Relaxed structures: Ti2Zn

One point defect at a time was put into Ti2Zn: Ti vacancy; Zn vacancy. The perfect cell has 27 atoms. Its lattice was held, and the atoms relaxed.

Ti2Zn (I4/mmm), relaxed in PBE (Quantum ESPRESSO):
{"group": "I4/mmm", "cell": {"a": 3.009, "c": 10.814}, "sites": [["Ti", "4e", 0, 0, 0.3356], ["Zn", "2a", 0, 0, 0]]}

A neutral Ti vacancy in Ti2Zn (I4/mmm), 27-atom cell, relaxed in PBE (Quantum ESPRESSO):
{"group": "I4mm", "cell": {"a": 9.026, "c": 10.814}, "sites": [["Ti", "2a", 0, 0, 0.3298], ["Ti", "8c", 0.1663, 0.1663, 0.1593], ["Ti", "8c", 0.1673, 0.1673, 0.828], ["Ti", "8d", 0, 0.3212, 0.3394], ["Ti", "8d", 0, 0.3445, 0.6674], ["Zn", "2a", 0, 0, 0.9908], ["Zn", "8c", 0.1553, 0.1553, 0.5171], ["Zn", "8d", 0, 0.3314, 0.9925]]}

A neutral Zn vacancy in Ti2Zn (I4/mmm), 27-atom cell, relaxed in PBE (Quantum ESPRESSO):
{"group": "I4/mmm", "cell": {"a": 9.026, "c": 10.814}, "sites": [["Ti", "4e", 0, 0, 0.3372], ["Ti", "16m", 0.1628, 0.1628, 0.1618], ["Ti", "16n", 0, 0.3312, 0.3341], ["Zn", "8h", 0.1679, 0.1679, 0.5], ["Zn", "8i", 0, 0.3424, 0]]}
